Relaxed structures: InGa3Al2P6

Biaxial strain was applied to InGa3Al2P6 in the (110) plane. Positive strain is tensile. The atoms and the rest of the lattice relaxed, so that the only stress is the imposed one.

InGa3Al2P6 (P-4m2), -1% biaxial strain in the (110) plane, relaxed in PBEsol (VASP):
{"group": "C222", "cell": {"a": 5.464, "b": 5.573, "c": 16.417}, "sites": [["Al", "4j", 0, 0.5, 0.1624], ["Ga", "2a", 0, 0, 0], ["Ga", "4i", 0, 0, 0.3249], ["In", "2c", 0, 0.5, 0.5], ["P", "4k", 0.25, 0.25, 0.2436], ["P", "4k", 0.25, 0.25, 0.5951], ["P", "4k", 0.25, 0.25, 0.9188]]}

InGa3Al2P6 (P-4m2), -2% biaxial strain in the (110) plane, relaxed in PBEsol (VASP):
{"group": "C222", "cell": {"a": 5.409, "b": 5.626, "c": 16.251}, "sites": [["Al", "4j", 0, 0.5, 0.1624], ["Ga", "2a", 0, 0, 0], ["Ga", "4i", 0, 0, 0.3248], ["In", "2c", 0, 0.5, 0.5], ["P", "4k", 0.25, 0.25, 0.2435], ["P", "4k", 0.25, 0.25, 0.5952], ["P", "4k", 0.25, 0.25, 0.9188]]}

InGa3Al2P6 (P-4m2), -3% biaxial strain in the (110) plane, relaxed in PBEsol (VASP):
{"group": "C222", "cell": {"a": 5.354, "b": 5.678, "c": 16.085}, "sites": [["Al", "4j", 0, 0.5, 0.1623], ["Ga", "2a", 0, 0, 0], ["Ga", "4i", 0, 0, 0.3246], ["In", "2c", 0, 0.5, 0.5], ["P", "4k", 0.25, 0.25, 0.2434], ["P", "4k", 0.25, 0.25, 0.5953], ["P", "4k", 0.25, 0.25, 0.9188]]}

InGa3Al2P6 (P-4m2), -3% biaxial strain in the (110) plane, other dimensions held, relaxed in PBEsol (VASP):
{"group": "C222", "cell": {"a": 5.354, "b": 5.519, "c": 16.085}, "sites": [["Al", "4j", 0, 0.5, 0.1623], ["Ga", "2a", 0, 0, 0], ["Ga", "4i", 0, 0, 0.3247], ["In", "2c", 0, 0.5, 0.5], ["P", "4k", 0.25, 0.25, 0.2435], ["P", "4k", 0.25, 0.25, 0.5954], ["P", "4k", 0.25, 0.25, 0.9189]]}
